Relaxed structures: ZnSnO3

Films of ZnSnO3 with (001) faces were cut to different thicknesses. Each has the bulk's composition, and bare surfaces. Indices refer to the conventional cell of the ordered crystal (C2/m). The in-plane lattice was held at the bulk's, and all atoms relaxed.

ZnSnO3 (C2/m), relaxed in LDA (VASP):
{"group": "C2/m", "cell": {"a": 12.726, "b": 3.216, "c": 5.984, "beta": 103.9}, "sites": [["O", "4i", 0.0033, 0.5, 0.7444], ["O", "4i", 0.1686, 0, 0.1019], ["O", "4i", 0.1747, 0, 0.5553], ["Sn", "4i", 0.1556, 0.5, 0.3027], ["Zn", "4i", 0.0845, 0, 0.7831]]}

The (001) surface of ZnSnO3 (C2/m), 5.8 Å film, relaxed in LDA (VASP):
10
Lattice="3.2157 0 0 -1.6079 6.3618 0 0 0 17.6222" pbc="T T F"
O 0 2.2 6.475
O 0 6.017 7.238
Sn 1.608 1.685 7.506
Zn 1.608 5.113 7.487
O 1.608 3.556 8.583
O 0 1.367 9.04
Sn 0 3.238 10.116
Zn 1.608 6.173 10.136
O 0 5.268 10.385
O 1.608 2.724 11.147

The (001) surface of ZnSnO3 (C2/m), 11.6 Å film, relaxed in LDA (VASP):
20
Lattice="3.2157 0 0 -1.6079 6.3618 0 0 0 23.435" pbc="T T F"
O 0 2.225 6.481
O 0 6.07 7.226
Sn 1.608 1.711 7.497
Zn 1.608 5.226 7.597
O 1.608 3.581 8.56
O 0 1.455 9.091
Sn 0 3.348 9.994
O 0 5.337 10.153
Zn 1.608 6.346 10.401
O 1.608 2.934 11.175
O 0 0.552 12.26
Zn 1.608 3.502 13.034
O 0 4.51 13.282
Sn 1.608 0.138 13.441
O 1.608 2.031 14.344
O 1.608 6.266 14.875
Zn 1.608 4.621 15.838
Sn 0 1.774 15.938
O 0 3.777 16.209
O 1.608 1.26 16.954

The (001) surface of ZnSnO3 (C2/m), 17.4 Å film, relaxed in LDA (VASP):
30
Lattice="3.2157 0 0 -1.6079 6.3618 0 0 0 29.2478" pbc="T T F"
O 0 2.252 6.488
O 0 6.097 7.225
Sn 1.608 1.736 7.503
Zn 1.608 5.254 7.596
O 1.608 3.611 8.56
O 0 1.48 9.096
Sn 0 3.379 9.992
O 0 5.369 10.157
Zn 0 0.017 10.418
O 1.608 2.942 11.165
O 0 0.568 12.293
Zn 1.608 3.549 13.013
O 0 4.532 13.201
Sn 1.608 0.124 13.461
O 1.608 2.061 14.316
O 1.608 6.348 14.932
Sn 0 1.924 15.787
O 0 3.877 16.047
Zn 1.608 4.86 16.235
O 1.608 1.479 16.955
O 1.608 5.468 18.083
Zn 1.608 2.03 18.829
O 0 3.04 19.091
Sn 0 5.03 19.256
O 1.608 0.568 20.152
O 1.608 4.798 20.688
Sn 0 0.311 21.745
Zn 1.608 3.155 21.652
O 0 2.313 22.023
O 0 6.158 22.76
